Monoclinic LiFeS2O8 from first principles

The starting structure is that of NiSO4 (Cmcm), with Ni replaced by equal parts of Li and Fe in one ordered arrangement.

How was it computed?
Structure relaxed by PBEsol in the program Quantum ESPRESSO. Also run on that structure: the hybrid HSEsol (VASP) and local-orbital PBE+U (SIESTA; U = 3.5 eV on Fe 3d).

Computing times, on virtual CPUs of a shared server
Method | k-points | One run
PBEsol (Quantum ESPRESSO) | 6×6×4 | 2.8 min on 4 CPUs
PBE+U (SIESTA) | 6×6×4 | not given
mBJ (VASP) | 6×6×4 | not given
HSEsol (VASP) | 3×3×2 | not given
One run is the wall time to compute the 12-atom cell from scratch, at fixed geometry with those k-points, plus any analysis of its bands, orbitals and charges, which differs between methods.

A machine-learned potential finds that this structure, once disturbed, distorts and gains at least 9 meV per atom. The HSEsol k-mesh misses a band edge, which was reached by a step of 0.13 eV along the PBEsol bands. The formation energy's elemental references include the S8 molecule. The spins were started parallel, and another order may lie lower.

Where are the atoms?
The crystal is monoclinic (C2/m). Its primitive cell in extended XYZ format, in Å:
12
Lattice="-0.2497 -2.6033 3.9598 -0.2497 2.6033 3.9598 -6.6971 0 0" pbc="T T T"
Li -3.349 0 0
O -1.704 -1.216 3.598
O -5.493 1.216 4.322
O -5.493 -1.216 4.322
O -1.704 1.216 3.598
O -2.937 0 1.899
O -6.71 0 6.028
O -4.259 0 6.021
O -0.486 0 1.891
S -5.458 0 5.212
S -1.738 0 2.708
Fe 0 0 0

What does the calculation predict?
Method | Band gap (eV) | Formation energy (eV/atom) | Spin moment per atom (μB) | Volume per atom (Å³)
PBEsol | 0.68 | −1.562 | 0.42 | 11.51
HSEsol | 3.04 | n/a | 0.42 | n/a
PBE+U | 1.62 | n/a | 0.42 | n/a

In PBEsol the valence edge is mainly O p and Fe d; the conduction edge is mainly Fe d. In VASP, PBEsol gives a band gap of 0.54 eV.

What is known of its stability?
At 0 K, the machine-learned potential SevenNet-l3i5 finds it unstable, with imaginary vibration at the zone centre (down to 101i cm⁻¹).